Relaxed structures: CrRh4NiGa2

In CrRh4NiGa2, every Ga atom was replaced by Al, Zn or In. Each began in the structure of CrRh4NiGa2, and the atoms and the lattice relaxed within its symmetry.

CrRh4NiGa2 (P4/mmm), spin-polarized, unstable to distortion according to a learned potential, relaxed in r2SCAN (VASP) (doubtful):
{"group": "P4/mmm", "cell": {"a": 4.233, "c": 5.939}, "sites": [["Cr", "1a", 0, 0, 0], ["Ga", "1b", 0, 0, 0.5], ["Ga", "1c", 0.5, 0.5, 0], ["Ni", "1d", 0.5, 0.5, 0.5], ["Rh", "4i", 0, 0.5, 0.2531]]}

CrRh4NiAl2 (P4/mmm), spin-polarized, relaxed in r2SCAN (VASP) (doubtful):
{"group": "P4/mmm", "cell": {"a": 4.22, "c": 5.926}, "sites": [["Al", "1b", 0, 0, 0.5], ["Al", "1c", 0.5, 0.5, 0], ["Cr", "1a", 0, 0, 0], ["Ni", "1d", 0.5, 0.5, 0.5], ["Rh", "4i", 0, 0.5, 0.2525]]}

CrRh4NiZn2 (P4/mmm), relaxed in r2SCAN (VASP):
{"group": "P4/mmm", "cell": {"a": 3.885, "c": 6.861}, "sites": [["Cr", "1a", 0, 0, 0], ["Ni", "1d", 0.5, 0.5, 0.5], ["Rh", "4i", 0, 0.5, 0.2454], ["Zn", "1b", 0, 0, 0.5], ["Zn", "1c", 0.5, 0.5, 0]]}

CrRh4NiAl2 (P4/mmm), held on the lattice of CrRh4NiGa2, spin-polarized, relaxed in PBEsol (Quantum ESPRESSO):
{"group": "P4/mmm", "cell": {"a": 4.131, "c": 6.1}, "sites": [["Al", "1b", 0, 0, 0.5], ["Al", "1c", 0.5, 0.5, 0], ["Cr", "1a", 0, 0, 0], ["Ni", "1d", 0.5, 0.5, 0.5], ["Rh", "4i", 0, 0.5, 0.2506]]}

CrRh4NiAl2 (P4/mmm), held on the lattice of CrRh4NiGa2, spin-polarized, relaxed in r2SCAN (VASP) (doubtful):
{"group": "P4/mmm", "cell": {"a": 4.232, "c": 5.938}, "sites": [["Al", "1b", 0, 0, 0.5], ["Al", "1c", 0.5, 0.5, 0], ["Cr", "1a", 0, 0, 0], ["Ni", "1d", 0.5, 0.5, 0.5], ["Rh", "4i", 0, 0.5, 0.2527]]}
